Relaxed structures: LaNi5

The amount of Ba in LaNi5 was varied, by putting it in place of one La atom in cells of 36 and 24 atoms. In each cell the atoms and the lattice relaxed.

Ba substituting for La in LaNi5 (P6/mmm), 16.7% Ba, spin-polarized, relaxed in PBE (VASP):
{"group": "P6/mmm", "cell": {"a": 8.71, "c": 7.957}, "sites": [["Ba", "1a", 0, 0, 0], ["La", "1b", 0, 0, 0.5], ["La", "2c", "1/3", "2/3", 0], ["La", "2d", "1/3", "2/3", 0.5], ["Ni", "6i", 0, 0.5, 0.2536], ["Ni", "6j", 0, 0.3418, 0], ["Ni", "6k", 0, 0.33, 0.5], ["Ni", "12o", 0.1689, 0.3378, 0.2498]]}

Ba substituting for La in LaNi5 (P6/mmm), 25% Ba, spin-polarized, relaxed in PBE (VASP):
{"group": "Fmmm", "cell": {"a": 7.954, "b": 10.085, "c": 17.462}, "sites": [["Ba", "4a", 0, 0, 0], ["La", "4b", 0, 0, 0.5], ["La", "8c", 0, 0.25, 0.25], ["Ni", "8d", 0.25, 0, 0.25], ["Ni", "8e", 0.25, 0.25, 0], ["Ni", "8i", 0, 0, 0.1701], ["Ni", "8i", 0, 0, 0.3336], ["Ni", "16m", 0, 0.2443, 0.4151], ["Ni", "32p", 0.2491, 0.1261, 0.127]]}
